Relaxed structures: AlB2N2P

Biaxial strain was applied to AlB2N2P in the (001) plane. Positive strain is tensile. Indices refer to the conventional cell of the ordered crystal (I-4m2). The atoms and the rest of the lattice relaxed, so that the only stress is the imposed one.

AlB2N2P (I-4m2), relaxed in PBE (VASP):
{"group": "I-4m2", "cell": {"a": 2.989, "c": 12.715}, "sites": [["Al", "2a", 0, 0, 0], ["B", "4e", 0, 0, 0.344], ["N", "4f", 0, 0.5, 0.0889], ["P", "2d", 0, 0.5, 0.75]]}

AlB2N2P (I-4m2), -2.4% biaxial strain in the (001) plane, relaxed in PBEsol (Quantum ESPRESSO):
{"group": "I-4m2", "cell": {"a": 2.898, "c": 12.87}, "sites": [["Al", "2a", 0, 0, 0], ["B", "4e", 0, 0, 0.3447], ["N", "4f", 0, 0.5, 0.09], ["P", "2d", 0, 0.5, 0.75]]}

AlB2N2P (I-4m2), -2.4% biaxial strain in the (001) plane, relaxed in PBE (VASP):
{"group": "I-4m2", "cell": {"a": 2.917, "c": 12.911}, "sites": [["Al", "2a", 0, 0, 0], ["B", "4e", 0, 0, 0.3442], ["N", "4f", 0, 0.5, 0.0897], ["P", "2d", 0, 0.5, 0.75]]}

AlB2N2P (I-4m2), -2.4% biaxial strain in the (001) plane, relaxed in LDA (SIESTA):
{"group": "I-4m2", "cell": {"a": 2.879, "c": 12.785}, "sites": [["Al", "2a", 0, 0, 0], ["B", "4e", 0, 0, 0.3453], ["N", "4f", 0, 0.5, 0.0894], ["P", "2d", 0, 0.5, 0.75]]}

AlB2N2P (I-4m2), -1.2% biaxial strain in the (001) plane, relaxed in PBEsol (Quantum ESPRESSO):
{"group": "I-4m2", "cell": {"a": 2.934, "c": 12.768}, "sites": [["Al", "2a", 0, 0, 0], ["B", "4e", 0, 0, 0.3446], ["N", "4f", 0, 0.5, 0.0896], ["P", "2d", 0, 0.5, 0.75]]}

AlB2N2P (I-4m2), -1.2% biaxial strain in the (001) plane, relaxed in PBE (VASP):
{"group": "I-4m2", "cell": {"a": 2.953, "c": 12.814}, "sites": [["Al", "2a", 0, 0, 0], ["B", "4e", 0, 0, 0.3441], ["N", "4f", 0, 0.5, 0.0893], ["P", "2d", 0, 0.5, 0.75]]}

AlB2N2P (I-4m2), -1.2% biaxial strain in the (001) plane, relaxed in LDA (SIESTA):
{"group": "I-4m2", "cell": {"a": 2.914, "c": 12.685}, "sites": [["Al", "2a", 0, 0, 0], ["B", "4e", 0, 0, 0.3453], ["N", "4f", 0, 0.5, 0.0891], ["P", "2d", 0, 0.5, 0.75]]}

AlB2N2P (I-4m2), +1.2% biaxial strain in the (001) plane, relaxed in PBEsol (Quantum ESPRESSO):
{"group": "I-4m2", "cell": {"a": 3.005, "c": 12.56}, "sites": [["Al", "2a", 0, 0, 0], ["B", "4e", 0, 0, 0.3445], ["N", "4f", 0, 0.5, 0.0888], ["P", "2d", 0, 0.5, 0.75]]}

AlB2N2P (I-4m2), +1.2% biaxial strain in the (001) plane, relaxed in PBE (VASP):
{"group": "I-4m2", "cell": {"a": 3.025, "c": 12.615}, "sites": [["Al", "2a", 0, 0, 0], ["B", "4e", 0, 0, 0.344], ["N", "4f", 0, 0.5, 0.0884], ["P", "2d", 0, 0.5, 0.75]]}

AlB2N2P (I-4m2), +1.2% biaxial strain in the (001) plane, relaxed in LDA (SIESTA):
{"group": "I-4m2", "cell": {"a": 2.985, "c": 12.481}, "sites": [["Al", "2a", 0, 0, 0], ["B", "4e", 0, 0, 0.3452], ["N", "4f", 0, 0.5, 0.0883], ["P", "2d", 0, 0.5, 0.75]]}

AlB2N2P (I-4m2), +2.4% biaxial strain in the (001) plane, relaxed in PBEsol (Quantum ESPRESSO):
{"group": "I-4m2", "cell": {"a": 3.041, "c": 12.453}, "sites": [["Al", "2a", 0, 0, 0], ["B", "4e", 0, 0, 0.3445], ["N", "4f", 0, 0.5, 0.0883], ["P", "2d", 0, 0.5, 0.75]]}

AlB2N2P (I-4m2), +2.4% biaxial strain in the (001) plane, relaxed in PBE (VASP):
{"group": "I-4m2", "cell": {"a": 3.06, "c": 12.514}, "sites": [["Al", "2a", 0, 0, 0], ["B", "4e", 0, 0, 0.3439], ["N", "4f", 0, 0.5, 0.088], ["P", "2d", 0, 0.5, 0.75]]}

AlB2N2P (I-4m2), +2.4% biaxial strain in the (001) plane, relaxed in LDA (SIESTA):
{"group": "I-4m2", "cell": {"a": 3.02, "c": 12.376}, "sites": [["Al", "2a", 0, 0, 0], ["B", "4e", 0, 0, 0.3452], ["N", "4f", 0, 0.5, 0.0879], ["P", "2d", 0, 0.5, 0.75]]}

AlB2N2P (I-4m2), +2.4% biaxial strain in the (001) plane, other dimensions held, relaxed in PBEsol (Quantum ESPRESSO):
{"group": "I-4m2", "cell": {"a": 3.041, "c": 12.665}, "sites": [["Al", "2a", 0, 0, 0], ["B", "4e", 0, 0, 0.3441], ["N", "4f", 0, 0.5, 0.0885], ["P", "2d", 0, 0.5, 0.75]]}

AlB2N2P (I-4m2), +2.4% biaxial strain in the (001) plane, other dimensions held, relaxed in PBE (VASP):
{"group": "I-4m2", "cell": {"a": 3.06, "c": 12.715}, "sites": [["Al", "2a", 0, 0, 0], ["B", "4e", 0, 0, 0.3436], ["N", "4f", 0, 0.5, 0.0881], ["P", "2d", 0, 0.5, 0.75]]}

AlB2N2P (I-4m2), +2.4% biaxial strain in the (001) plane, other dimensions held, relaxed in LDA (SIESTA):
{"group": "I-4m2", "cell": {"a": 3.02, "c": 12.584}, "sites": [["Al", "2a", 0, 0, 0], ["B", "4e", 0, 0, 0.3449], ["N", "4f", 0, 0.5, 0.0881], ["P", "2d", 0, 0.5, 0.75]]}
